Relaxed structures from a DFT study of interstitial P in C (Fd-3m)

They can include metastable forms and reference structures, such as a clean host or a free molecule. Learned potentials proposed many of the starting structures, and made any amorphous part.

A periodic cell (C128P, charge -3), relaxed in r2SCAN with forces of up to 0.20 eV/Å left:
129
Lattice="7.1195 -7.1195 0 7.1195 0 7.1195 0 -7.1195 7.1195" pbc="T T T"
C 6.692 -5.799 1.321
C 4.91 -4.018 1.317
C 3.078 -2.285 1.307
C 1.338 -0.467 1.316
C 7.57 -8.476 2.204
C 5.8 -6.689 2.211
C 4.025 -4.907 2.209
C 2.225 -3.14 2.199
C 6.69 -7.579 3.102
C 4.914 -5.797 3.103
C 8.459 -5.794 3.107
C 3.137 -4.014 3.099
C 6.685 -4.014 3.1
C 1.344 -2.244 3.099
C 4.907 -2.217 3.067
C 3.108 -0.453 3.094
C 7.576 -10.255 3.99
C 5.798 -8.469 3.991
C 9.347 -8.475 3.996
C 4.025 -6.691 3.992
C 7.571 -6.682 3.998
C 2.26 -4.908 3.996
C 5.799 -4.907 3.997
C 4.027 -3.119 3.984
C 6.69 -9.361 4.883
C 4.91 -7.588 4.878
C 8.463 -7.578 4.885
C 3.138 -5.802 4.885
C 6.684 -5.795 4.893
C 10.198 -5.785 4.926
C 1.358 -4.022 4.884
C 4.918 -4.017 4.888
C 8.447 -4.018 4.887
C 3.133 -2.238 4.879
C 6.667 -2.219 4.86
C 4.907 -0.424 4.858
C 3.992 -8.504 5.731
C 2.217 -6.707 5.744
C 7.582 -12.034 5.772
C 5.792 -10.251 5.773
C 9.369 -10.256 5.778
C 7.576 -8.469 5.777
C 11.147 -8.462 5.761
C 5.798 -6.69 5.78
C 9.344 -6.677 5.781
C 4.03 -4.922 5.787
C 7.562 -4.88 5.781
C 5.825 -3.13 5.771
C 4.91 -9.389 6.63
C 3.035 -7.653 6.551
C 8.482 -5.796 6.645
C 6.742 -3.951 6.593
C 6.694 -11.14 6.662
C 8.477 -9.361 6.664
C 6.69 -7.572 6.668
C 10.257 -7.576 6.655
C 4.851 -5.888 6.664
C 1.359 -5.808 6.664
C 12.029 -5.794 6.66
C 3.142 -4.036 6.678
C 10.244 -4.02 6.662
C 4.918 -2.247 6.658
C 8.447 -2.246 6.66
C 6.684 -0.459 6.655
C 3.886 -6.884 7.318
C 7.575 -13.812 7.548
C 4.005 -10.264 7.54
C 2.195 -8.499 7.519
C 5.778 -8.496 7.519
C 9.38 -8.474 7.549
C 12.918 -8.475 7.549
C 7.639 -6.675 7.514
C 11.144 -6.687 7.549
C 9.36 -4.907 7.548
C 7.562 -3.139 7.522
C 5.799 -12.029 7.55
C 9.38 -12.047 7.568
C 7.582 -10.25 7.557
C 11.15 -10.264 7.563
C 5.504 -5.274 7.916
C 4.657 -7.802 8.162
C 6.691 -9.351 8.449
C 10.258 -9.363 8.444
C 8.509 -7.589 8.43
C 12.033 -7.58 8.439
C 10.258 -5.797 8.438
C 8.482 -4.003 8.438
C 6.685 -2.251 8.436
C 8.479 -11.143 8.451
C 3.169 -5.885 8.509
C 6.882 -5.819 8.46
C 4.852 -4.02 8.53
P 4.913 -6.424 9.067
C 9.335 -13.821 9.339
C 7.576 -12.027 9.334
C 12.918 -10.256 9.331
C 5.797 -10.242 9.324
C 9.337 -10.222 9.35
C 3.938 -8.528 9.268
C 11.145 -8.469 9.333
C 9.381 -6.688 9.33
C 7.639 -4.873 9.316
C 7.638 -8.512 9.352
C 6.395 -6.747 9.395
C 11.012 -11.787 9.53
C 8.486 -9.369 10.214
C 12.029 -9.354 10.229
C 10.26 -7.579 10.22
C 8.509 -5.789 10.23
C 6.69 -4.026 10.212
C 10.155 -11.027 10.296
C 6.864 -7.643 10.285
C 11.775 -12.636 10.442
C 9.315 -11.997 11.14
C 12.898 -11.997 11.136
C 7.569 -10.24 11.109
C 11.111 -10.207 11.147
C 9.364 -8.468 11.111
C 5.814 -8.435 11.077
C 11.057 -13.745 11.168
C 7.639 -6.71 11.154
C 12.03 -11.108 12.03
C 10.246 -9.356 12
C 8.487 -7.573 12.01
C 6.691 -5.807 11.992
C 12.916 -13.802 12.883
C 11.125 -12.018 12.905
C 9.343 -10.249 12.891
C 7.569 -8.467 12.882

A periodic cell (C128P, charge -2, net moment 1 μB), relaxed in r2SCAN with forces of up to 0.15 eV/Å left:
129
Lattice="7.1195 -7.1195 0 7.1195 0 7.1195 0 -7.1195 7.1195" pbc="T T T"
C 3.1 -2.184 1.333
C 6.657 -5.773 1.378
C 1.317 -0.433 1.365
C 2.083 -2.991 2.18
C 7.534 -8.441 2.257
C 5.793 -6.729 2.267
C 4.387 -4.101 2.3
C 3.892 -5.347 2.458
C 6.677 -7.578 3.141
C 8.459 -5.784 3.142
P 2.973 -4.071 3.104
C 6.708 -3.998 3.109
C 1.284 -2.176 3.139
C 4.982 -2.17 3.081
C 3.111 -0.446 3.149
C 4.921 -5.991 3.223
C 4.341 -3.359 3.689
C 7.537 -10.228 4.036
C 5.779 -8.466 4.039
C 7.568 -6.678 4.035
C 5.825 -4.966 4.027
C 9.336 -8.445 4.056
C 4.005 -6.771 4.099
C 2.058 -4.973 4.176
C 6.67 -9.34 4.923
C 8.449 -7.547 4.916
C 6.699 -5.801 4.918
C 10.233 -5.781 4.931
C 4.954 -4.054 4.867
C 8.457 -4.004 4.926
C 6.667 -2.227 4.913
C 4.877 -0.447 4.928
C 4.888 -7.6 4.955
C 3.082 -5.816 4.956
C 1.274 -4.007 4.98
C 3.034 -2.142 4.996
C 7.527 -12.003 5.838
C 5.781 -10.22 5.806
C 9.334 -10.203 5.81
C 11.082 -8.458 5.805
C 4.002 -8.449 5.815
C 7.565 -8.442 5.809
C 2.204 -6.688 5.832
C 5.786 -6.672 5.809
C 9.344 -6.666 5.821
C 3.992 -4.886 5.78
C 7.57 -4.896 5.816
C 5.773 -3.13 5.775
C 6.681 -11.114 6.701
C 4.895 -9.295 6.665
C 8.456 -9.342 6.702
C 3.101 -7.559 6.705
C 10.245 -7.557 6.711
C 6.683 -7.539 6.696
C 1.314 -5.783 6.715
C 4.886 -5.774 6.686
C 8.468 -5.769 6.717
C 12.002 -5.767 6.728
C 3.109 -3.995 6.68
C 6.66 -3.999 6.682
C 10.258 -3.992 6.719
C 4.878 -2.234 6.675
C 8.441 -2.222 6.699
C 6.657 -0.446 6.706
C 4.036 -10.152 7.522
C 7.54 -13.788 7.601
C 5.803 -11.973 7.588
C 9.343 -12.009 7.583
C 7.588 -10.207 7.58
C 11.115 -10.236 7.576
C 12.885 -8.471 7.58
C 2.212 -8.433 7.584
C 5.805 -8.413 7.574
C 9.344 -8.449 7.594
C 3.997 -6.663 7.583
C 7.57 -6.66 7.597
C 11.112 -6.695 7.597
C 5.773 -4.891 7.581
C 9.366 -4.887 7.632
C 7.525 -3.113 7.565
C 5.088 -10.874 8.333
C 6.772 -9.26 8.446
C 8.463 -11.119 8.472
C 10.232 -9.349 8.476
C 8.455 -7.565 8.496
C 12.011 -7.589 8.479
C 4.893 -7.545 8.471
C 10.211 -5.894 8.503
C 3.109 -5.78 8.477
C 6.665 -5.775 8.478
C 4.885 -4.004 8.472
C 8.412 -3.984 8.464
C 6.654 -2.225 8.473
C 5.951 -10.083 9.28
C 9.34 -13.792 9.374
C 7.576 -12.011 9.365
C 11.116 -12.012 9.369
C 9.345 -10.236 9.369
C 12.888 -10.236 9.37
C 11.116 -8.473 9.375
C 4.005 -8.441 9.365
C 7.593 -8.421 9.367
C 5.775 -6.664 9.371
C 9.309 -6.723 9.386
C 7.538 -4.888 9.378
C 10.23 -11.125 10.263
C 12.008 -9.352 10.264
C 8.458 -9.345 10.261
C 6.665 -7.557 10.268
C 10.22 -7.607 10.283
C 4.885 -5.783 10.263
C 8.402 -5.809 10.284
C 6.652 -4 10.266
C 7.569 -10.238 11.147
C 5.779 -8.44 11.15
C 11.115 -13.794 11.156
C 9.343 -12.014 11.155
C 12.886 -12.012 11.156
C 11.116 -10.239 11.156
C 9.331 -8.474 11.163
C 7.522 -6.691 11.162
C 12.008 -11.121 12.048
C 8.437 -7.575 12.048
C 10.229 -9.351 12.052
C 6.645 -5.785 12.057
C 12.88 -13.789 12.945
C 11.12 -12.009 12.943
C 9.342 -10.238 12.942
C 7.547 -8.458 12.93

A periodic cell (C280P, charge -1), relaxed in r2SCAN:
281
Lattice="0 -7.1195 10.6792 -7.1195 -10.6792 0 10.6792 0 -7.1195" pbc="T T T"
C 4.011 -10.236 -6.679
C 9.338 -1.339 -6.684
C 3.124 -9.351 -5.786
C 4.899 -7.566 -5.784
C 6.673 -5.785 -5.784
C 8.448 -4.004 -5.786
C 8.457 -0.449 -5.788
C 2.232 -10.245 -4.898
C 4.012 -8.457 -4.894
C 5.787 -6.678 -4.892
C 7.562 -4.897 -4.895
C 5.785 -3.113 -4.892
C 9.336 -3.118 -4.9
C 7.565 -1.336 -4.895
C 3.109 -11.128 -4.012
C 1.352 -9.359 -4.008
C 4.896 -9.345 -4.003
C 3.122 -7.566 -4.003
C 6.674 -7.572 -4
C 4.897 -5.784 -4.004
C 6.673 -4.006 -4.005
C 4.898 -2.222 -4.002
C 8.451 -2.227 -4.007
C 6.678 -0.446 -4.004
C 2.221 -12.017 -3.119
C 0.45 -10.238 -3.115
C 3.981 -10.221 -3.113
C 2.225 -8.453 -3.114
C 5.787 -8.464 -3.105
C 0.468 -6.68 -3.11
C 4.009 -6.673 -3.114
C 7.562 -6.682 -3.113
C 2.236 -4.892 -3.112
C 5.786 -4.896 -3.114
C 4.011 -3.113 -3.113
C 7.563 -3.118 -3.116
C 5.788 -1.335 -3.114
C 3.107 -12.907 -2.228
C -2.22 -11.123 -2.225
C 1.334 -11.126 -2.226
C 4.85 -11.092 -2.227
C -0.441 -9.345 -2.226
C 3.098 -9.33 -2.225
C 1.341 -7.56 -2.223
C 4.888 -7.56 -2.221
C -0.412 -5.777 -2.203
C 3.119 -5.781 -2.223
C 6.673 -5.788 -2.225
C 1.348 -4.001 -2.219
C 4.898 -4.004 -2.225
C 8.45 -4.009 -2.227
C 3.122 -2.222 -2.223
C 6.676 -2.226 -2.226
C 2.221 -13.799 -1.338
C 0.446 -12.016 -1.337
C 3.989 -12.012 -1.335
C -1.331 -10.233 -1.336
C 2.216 -10.229 -1.335
C 5.682 -10.132 -1.277
C 7.559 -8.461 -1.327
C -3.108 -8.447 -1.34
C 0.444 -8.45 -1.336
C 3.962 -8.417 -1.327
C -1.329 -6.668 -1.335
C 2.217 -6.661 -1.331
C 5.782 -6.675 -1.334
C 0.46 -4.891 -1.322
C 4.008 -4.894 -1.335
C 7.564 -4.9 -1.337
C 2.233 -3.113 -1.334
C 5.789 -3.116 -1.337
C 4.011 -1.334 -1.335
C 1.338 -12.906 -0.45
C -4.002 -7.556 -0.452
C 3.103 -14.692 -0.443
C 4.848 -12.905 -0.413
C -4 -11.125 -0.445
C -0.442 -11.123 -0.448
C 3.104 -11.117 -0.443
C -2.222 -9.341 -0.448
C 1.328 -9.339 -0.446
C 4.815 -9.27 -0.431
C -0.447 -7.56 -0.445
C 6.667 -7.562 -0.438
C 3.09 -7.543 -0.446
C -2.226 -5.78 -0.448
C 1.336 -5.775 -0.438
C 4.895 -5.784 -0.446
C 8.45 -5.791 -0.444
C -0.448 -4.003 -0.448
C 3.12 -4.004 -0.445
C 6.679 -4.008 -0.449
C 1.337 -2.226 -0.448
C 4.9 -2.226 -0.447
C 6.431 -10.9 -0.221
C 0.453 -13.798 0.436
C -1.327 -12.016 0.439
C 2.226 -12.012 0.441
C -3.11 -10.233 0.442
C 0.446 -10.232 0.442
C -1.334 -8.452 0.444
C -4.889 -8.449 0.439
C 2.209 -8.444 0.449
C -3.115 -6.672 0.443
C 0.442 -6.67 0.447
C 3.996 -6.671 0.441
C 7.562 -6.677 0.447
C -1.339 -4.892 0.444
C 2.228 -4.895 0.445
C 5.789 -4.897 0.44
C 9.341 -4.901 0.444
C 0.441 -3.115 0.438
C 4.011 -3.118 0.441
C 2.228 -1.337 0.442
C 3.98 -13.792 0.459
C 5.681 -11.953 0.548
C 3.965 -10.211 0.466
C 5.761 -8.427 0.46
C 1.338 -14.689 1.333
C -4 -12.908 1.329
C -0.427 -12.908 1.319
C 3.101 -12.904 1.349
C -5.784 -11.125 1.327
C -2.217 -11.126 1.329
C 1.346 -11.123 1.323
C -4.001 -9.338 1.328
C -0.445 -9.343 1.332
C 3.094 -9.33 1.345
C -2.226 -7.565 1.335
C 1.325 -7.561 1.337
C 8.453 -7.563 1.338
C 4.886 -7.55 1.343
C -0.45 -5.783 1.334
C 3.115 -5.793 1.325
C 6.676 -5.785 1.336
C 10.239 -5.785 1.334
C 1.332 -4.006 1.327
C 4.903 -4.011 1.325
C -0.461 -2.225 1.317
C 4.815 -11.107 1.41
C 6.662 -9.301 1.377
C 4.011 -15.573 2.224
C -1.311 -13.799 2.204
C 2.227 -13.797 2.226
C -6.7 -12.022 2.195
C -3.105 -12.02 2.215
C 0.478 -12.015 2.199
C -4.886 -10.224 2.214
C -1.323 -10.239 2.22
C 2.219 -10.227 2.231
C -3.11 -8.459 2.229
C 0.441 -8.454 2.227
C 3.997 -8.445 2.233
C 7.554 -8.434 2.244
C -1.338 -6.675 2.225
C 2.221 -6.676 2.223
C 5.784 -6.67 2.23
C 9.349 -6.675 2.222
C 0.441 -4.895 2.222
C 4.004 -4.917 2.201
C 7.573 -4.899 2.222
C 2.221 -3.122 2.208
C 3.964 -12.003 2.265
C 5.761 -10.216 2.255
C 1.344 -16.467 3.114
C -0.428 -14.691 3.109
C 3.124 -14.686 3.114
C -5.827 -12.904 3.066
C -2.186 -12.916 3.081
C 1.352 -12.909 3.11
C 4.889 -12.898 3.12
C -4.006 -11.118 3.096
C -0.388 -11.13 3.072
C 3.095 -11.12 3.14
C 6.667 -11.117 3.12
C -2.22 -9.355 3.123
C 1.34 -9.337 3.118
C 4.885 -9.332 3.133
C 8.446 -9.341 3.112
C -0.449 -7.566 3.116
C 3.114 -7.558 3.118
C 6.675 -7.553 3.128
C -2.23 -5.789 3.115
C 1.33 -5.79 3.112
C 4.9 -5.789 3.112
C -0.455 -4.009 3.111
C 3.121 -4.044 3.075
C -3.056 -13.892 3.905
C -4.997 -11.961 3.888
C -1.227 -12.013 3.941
C -1.312 -15.592 4.003
C 2.24 -15.58 4.003
C 0.479 -13.806 3.996
C 4.011 -13.795 4.008
C 2.224 -12.012 4.017
C 5.782 -12.012 4.009
C -3.092 -10.269 4.036
C 0.466 -10.227 4
C 3.999 -10.228 4.018
C 7.559 -10.231 4.006
C -1.33 -8.458 4.009
C 2.229 -8.448 4.008
C 5.782 -8.446 4.015
C 0.441 -6.679 4.004
C 4.008 -6.672 4.006
C 7.572 -6.675 4.009
C -1.343 -4.902 4.003
C 2.219 -4.909 3.998
C 0.429 -3.123 3.997
C -2.009 -11.112 4.835
C -0.426 -16.474 4.896
C -2.186 -14.714 4.884
C 1.36 -14.695 4.891
P -3.989 -12.856 4.944
C -0.382 -12.924 4.877
C 3.121 -12.905 4.898
C 1.346 -11.12 4.901
C 4.894 -11.121 4.9
C -4.011 -9.358 4.929
C -0.411 -9.322 4.901
C 3.118 -9.337 4.903
C 6.673 -9.341 4.898
C -2.231 -7.575 4.899
C 1.344 -7.555 4.897
C 4.897 -7.559 4.901
C -0.464 -5.803 4.896
C 3.119 -5.783 4.893
C 1.289 -4.053 4.897
C -2.582 -12.145 5.652
C -3.105 -15.578 5.78
C 0.482 -15.6 5.786
C -5.001 -13.909 5.837
C -1.226 -13.856 5.787
C 2.24 -13.798 5.787
C 0.473 -12.016 5.786
C 4.009 -12.013 5.788
C -1.269 -10.21 5.777
C 2.234 -10.229 5.79
C 0.465 -8.44 5.785
C 4.008 -8.449 5.79
C -1.345 -6.687 5.785
C 2.231 -6.67 5.786
C 5.792 -6.676 5.787
C 0.414 -4.925 5.779
C -3.812 -11.787 6.026
C -2.216 -16.463 6.675
C -4.007 -14.699 6.681
C -0.386 -14.725 6.669
C -2.007 -12.962 6.685
C 1.354 -12.906 6.678
C -0.404 -11.115 6.684
C 3.122 -11.121 6.678
C -2.233 -9.352 6.673
C 1.348 -9.337 6.679
C -0.444 -7.567 6.676
C 3.121 -7.559 6.678
C 1.333 -5.789 6.676
C -3.091 -13.76 7.53
C -3.108 -17.351 7.566
C -4.886 -15.581 7.576
C -1.32 -15.576 7.561
C -1.269 -12.021 7.589
C -3.153 -10.182 7.617
C 0.465 -10.229 7.57
C -1.338 -8.46 7.564
C 2.234 -8.451 7.567
C 0.447 -6.678 7.566
C -2.218 -14.672 8.445
C -4.01 -12.867 8.444
C -2.235 -11.126 8.447
C -4.001 -16.466 8.46
C -5.783 -14.68 8.456
C -0.443 -9.346 8.453
C 1.339 -7.565 8.456
C -4.889 -17.356 9.347
C -4.891 -13.782 9.337
C -3.119 -12.005 9.343
C -1.341 -10.235 9.338
C 0.447 -8.456 9.343
C -5.779 -16.463 10.232
C -0.444 -7.566 10.23

A periodic cell (C280P, charge +1), relaxed in r2SCAN with forces of up to 0.15 eV/Å left:
281
Lattice="0 -7.1195 10.6792 -7.1195 -10.6792 0 10.6792 0 -7.1195" pbc="T T T"
C 3.996 -10.229 -6.678
C 9.335 -1.332 -6.676
C 3.108 -9.352 -5.795
C 4.893 -7.567 -5.78
C 6.675 -5.784 -5.776
C 8.459 -4.005 -5.786
C 8.449 -0.446 -5.789
C 2.221 -10.241 -4.9
C 4.002 -8.476 -4.909
C 5.788 -6.676 -4.88
C 7.576 -4.893 -4.895
C 5.8 -3.112 -4.906
C 9.346 -3.112 -4.894
C 7.567 -1.333 -4.896
C 4.942 -2.143 -4.073
C 3.117 -11.126 -4.007
C 1.33 -9.354 -4.013
C 4.896 -9.356 -4.009
C 3.106 -7.61 -4.032
C 6.682 -7.569 -3.997
C 4.886 -5.793 -3.98
C 6.703 -4.002 -4.003
C 8.466 -2.22 -4.006
C 6.684 -0.429 -4.009
C 2.234 -12.01 -3.115
C 0.449 -10.231 -3.118
C 4.008 -10.244 -3.117
C 2.213 -8.483 -3.123
C 5.795 -8.481 -3.12
C 4.001 -6.766 -3.148
C 0.417 -6.703 -3.118
C 7.586 -6.689 -3.111
C 2.182 -4.965 -3.113
C 5.855 -4.907 -3.083
C 7.592 -3.099 -3.111
C 5.81 -1.301 -3.115
P 3.969 -3.161 -3.03
C 3.012 -6.011 -2.262
C 3.122 -12.903 -2.226
C -2.228 -11.103 -2.224
C 1.357 -11.107 -2.224
C 4.898 -11.131 -2.225
C -0.459 -9.354 -2.226
C 3.118 -9.359 -2.228
C 1.285 -7.625 -2.228
C 4.911 -7.619 -2.236
C -0.455 -5.793 -2.227
C 6.714 -5.817 -2.213
C 1.319 -4.001 -2.212
C 8.471 -4.002 -2.223
C 5.235 -3.88 -2.153
C 6.75 -2.16 -2.214
C 2.993 -2.077 -2.14
C 3.929 -4.164 -1.585
C 3.958 -5.449 -1.389
C 2.236 -13.79 -1.332
C 0.487 -11.975 -1.331
C 4.01 -12.017 -1.334
C -1.339 -10.228 -1.331
C 2.236 -10.235 -1.333
C 5.79 -10.247 -1.334
C 0.419 -8.484 -1.334
C 4.008 -8.486 -1.334
C 7.582 -8.476 -1.335
C -3.118 -8.449 -1.333
C 2.152 -6.79 -1.334
C 5.832 -6.753 -1.347
C -1.341 -6.678 -1.333
C 0.436 -4.899 -1.336
C 7.59 -4.898 -1.325
C 2.119 -3.001 -1.287
C 5.947 -3.012 -1.279
C 3.998 -1.276 -1.305
C 1.333 -5.796 -0.463
C 3.12 -14.681 -0.445
C 1.353 -12.895 -0.439
C 4.897 -12.906 -0.445
C -4.01 -11.085 -0.421
C -0.434 -11.107 -0.44
C 3.122 -11.128 -0.441
C 1.33 -9.357 -0.441
C 4.9 -9.364 -0.442
C -2.227 -9.335 -0.441
C -4.006 -7.561 -0.441
C -0.451 -7.568 -0.445
C 3.097 -7.621 -0.435
C 6.7 -7.602 -0.445
C 4.922 -5.932 -0.446
C -2.228 -5.786 -0.442
C 8.467 -5.786 -0.441
C -0.452 -4.005 -0.443
C 6.726 -3.987 -0.419
C 3.067 -3.798 -0.427
C 1.264 -2.168 -0.419
C 4.926 -2.173 -0.423
C 4.008 -13.793 0.446
C 5.787 -12.02 0.446
C -1.336 -8.45 0.449
C 5.792 -8.478 0.449
C 0.446 -6.676 0.443
C 7.567 -6.681 0.439
C -1.335 -4.896 0.445
C 2.245 -4.882 0.409
C 5.769 -4.894 0.409
C 9.347 -4.888 0.448
C 0.473 -13.789 0.469
C -1.321 -11.984 0.459
C 2.235 -12.014 0.451
C -3.116 -10.212 0.46
C 0.448 -10.232 0.452
C 4.009 -10.246 0.45
C 2.219 -8.482 0.455
C -4.895 -8.449 0.451
C -3.116 -6.674 0.451
C 4.002 -6.745 0.467
C 0.423 -3.102 0.453
C 4.008 -3.042 0.472
C 2.209 -1.304 0.459
C 1.345 -14.68 1.346
C -0.438 -12.897 1.34
C 3.12 -12.905 1.34
C -5.792 -11.11 1.341
C -2.222 -11.105 1.345
C 1.337 -11.128 1.34
C 4.898 -11.133 1.339
C 3.114 -9.362 1.343
C 6.678 -9.358 1.338
C -4.005 -9.333 1.345
C -0.443 -9.34 1.338
C -2.224 -7.561 1.339
C 1.336 -7.568 1.332
C 4.896 -7.599 1.349
C 8.451 -7.564 1.333
C -0.441 -5.784 1.332
C 3.128 -5.785 1.313
C 6.665 -5.788 1.318
C 10.225 -5.774 1.334
C 1.339 -3.997 1.321
C 4.884 -3.998 1.313
C -0.455 -2.222 1.34
C -4.007 -12.863 1.354
C 4.001 -15.57 2.224
C -1.337 -13.792 2.215
C 2.231 -13.795 2.231
C -6.677 -12.012 2.225
C -3.115 -11.994 2.236
C 0.447 -12.014 2.229
C 4.008 -12.019 2.23
C -4.896 -10.231 2.228
C -1.334 -10.226 2.23
C 2.225 -10.243 2.231
C 5.786 -10.244 2.229
C -3.112 -8.451 2.231
C 0.447 -8.454 2.226
C 4.005 -8.474 2.234
C 7.564 -8.458 2.222
C -1.329 -6.674 2.225
C 2.227 -6.673 2.213
C 5.781 -6.679 2.217
C 9.33 -6.665 2.223
C 0.451 -4.893 2.216
C 4.005 -4.89 2.207
C 7.555 -4.893 2.217
C 2.227 -3.106 2.22
C 1.322 -16.462 3.108
C -0.452 -14.683 3.106
C 3.114 -14.688 3.114
C -5.784 -12.902 3.112
C -2.228 -12.902 3.11
C 1.334 -12.907 3.115
C 4.895 -12.909 3.118
C -4.004 -11.118 3.121
C -0.448 -11.123 3.113
C 3.114 -11.132 3.119
C 6.676 -11.129 3.118
C 4.895 -9.355 3.121
C -2.221 -9.342 3.12
C 1.335 -9.347 3.115
C 8.453 -9.346 3.112
C -0.44 -7.564 3.114
C 3.116 -7.565 3.108
C 6.673 -7.567 3.108
C -2.214 -5.786 3.116
C 1.339 -5.782 3.106
C 4.892 -5.78 3.099
C -0.438 -4.002 3.11
C 3.114 -4.001 3.103
C -1.34 -15.572 3.995
C 2.217 -15.579 3.998
C -3.116 -13.794 3.997
C 0.439 -13.797 3.999
C 4.004 -13.807 4.001
C -4.893 -12.015 4.004
C -1.337 -12.018 4.001
C 2.222 -12.023 4.004
C 5.786 -12.019 4.009
C -3.11 -10.238 4.008
C 0.438 -10.238 3.999
C 4.004 -10.243 4.009
C 7.569 -10.236 4.001
C -1.327 -8.457 4.006
C 2.223 -8.454 4.002
C 5.784 -8.454 3.999
C 0.449 -6.673 4
C 4.003 -6.664 3.989
C 7.558 -6.676 4
C -1.324 -4.894 4.003
C 2.225 -4.89 3.995
C 0.449 -3.112 4.001
C -0.452 -16.463 4.886
C -2.231 -14.684 4.886
C 1.325 -14.693 4.886
C -4.005 -12.906 4.891
C -0.454 -12.91 4.89
C 3.112 -12.932 4.882
C -2.223 -11.131 4.894
C 1.317 -11.131 4.883
C 4.894 -11.132 4.898
C -3.995 -9.359 4.896
C -0.444 -9.348 4.894
C 3.114 -9.346 4.89
C 6.684 -9.345 4.886
C -2.21 -7.575 4.897
C 1.335 -7.562 4.892
C 4.891 -7.546 4.873
C -0.438 -5.783 4.893
C 3.112 -5.777 4.884
C 1.337 -4.001 4.889
C -3.119 -15.571 5.778
C 0.437 -15.58 5.778
C -4.893 -13.794 5.782
C -1.343 -13.8 5.779
C 2.214 -13.816 5.776
C 3.997 -12.054 5.766
C -3.114 -12.02 5.783
C 0.432 -12.027 5.78
C -1.331 -10.243 5.784
C 2.198 -10.245 5.765
C 0.442 -8.454 5.782
C 4.004 -8.421 5.757
C -1.327 -6.676 5.784
C 2.221 -6.662 5.777
C 5.782 -6.667 5.777
C 0.448 -4.889 5.781
C 3.031 -11.234 6.6
C -2.232 -16.46 6.668
C -4.006 -14.682 6.671
C -0.462 -14.697 6.668
C -2.228 -12.909 6.672
C 1.299 -12.939 6.672
C -4.002 -11.133 6.675
C -0.449 -11.132 6.674
C -2.218 -9.357 6.674
C 1.324 -9.341 6.676
C -0.446 -7.562 6.675
C 3.106 -7.541 6.667
C 1.331 -5.774 6.671
C -3.12 -17.341 7.561
C -4.897 -15.567 7.563
C -1.346 -15.579 7.561
C -3.117 -13.795 7.564
C -1.34 -12.02 7.564
C -3.112 -10.244 7.565
C 0.437 -10.236 7.565
C -1.338 -8.456 7.562
C 2.183 -8.395 7.562
C 0.43 -6.654 7.563
C -4.01 -16.453 8.454
C -5.785 -14.681 8.455
C -2.23 -14.685 8.454
C -4.005 -12.907 8.455
C -2.227 -11.13 8.455
C -0.455 -9.339 8.455
C 1.302 -7.525 8.453
C -4.904 -17.332 9.348
C -4.894 -13.795 9.347
C -3.116 -12.019 9.346
C -1.339 -10.236 9.342
C 0.408 -8.421 9.347
C -5.791 -16.453 10.237
C -0.468 -7.547 10.232
